Tetragonal Pb3Cu2SeTe4 from first principles

This crystal was built from Pb3Sn2SeTe4 (I4mm; itself made from Pb5SeTe4 by substitution) by replacing Sn by Mg, then replacing Mg by Cu.

How was it computed?
The DFT code relaxed the cell in PBEsol, with the DFT code's soft PAW datasets, plane waves to 420 eV, Gaussian smearing of 0.1 eV. A copy was also relaxed with the machine-learned potential MACE-MPA-0 and r2SCAN.

Computing times, on virtual CPUs of a shared Intel Xeon (Granite Rapids) server
Method | k-points | One run
PBEsol | 7×7×7 | 5.2 min on 1 CPU
r2SCAN | 7×7×7 | 2.7 min on 2 CPUs
MACE-MPA-0 | n/a | under 1 s on 1 CPU
One run is the wall time to compute the 10-atom cell from scratch, at fixed geometry with those k-points, plus any analysis of its bands, orbitals and charges, which differs between methods.

A machine-learned potential finds that this structure, once disturbed, distorts and gains at least 82 meV per atom. The density of states is a broadened average over interpolated bands, and can be 20% or more from the value at the Fermi level itself.

Where are the atoms?
The crystal is tetragonal (I4mm). Its primitive cell in POSCAR format:
Pb3Cu2SeTe4
1.0
0 0 4.3437
0 -4.3437 0
14.5373 2.1718 2.1718
Se Cu Te Pb
1 2 4 3
Direct
0.5137 0.4863 0.9726
0.1994 0.8006 0.6012
0.5972 0.4028 0.8055
0.8988 0.1012 0.2024
0.2879 0.7121 0.4242
0.6849 0.3151 0.6302
0.1125 0.8875 0.7749
0.4064 0.5936 0.1871
0.7909 0.2091 0.4182
0.0082 0.9918 0.9836

What does the calculation predict?
Method | Formation energy (eV/atom) | Volume per atom (Å³) | Density of states at E_F (states/eV per atom)
PBEsol | −0.090 | 27.43 | 0.50
MACE-MPA-0 | −0.168 | 29.35 | n/a
r2SCAN | −0.178 | 28.72 | 0.54

It has no band gap in PBEsol.

What is known of its stability?
At 0 K, MACE-MPA-0 finds it unstable, with imaginary vibration at the zone centre (down to 89i cm⁻¹).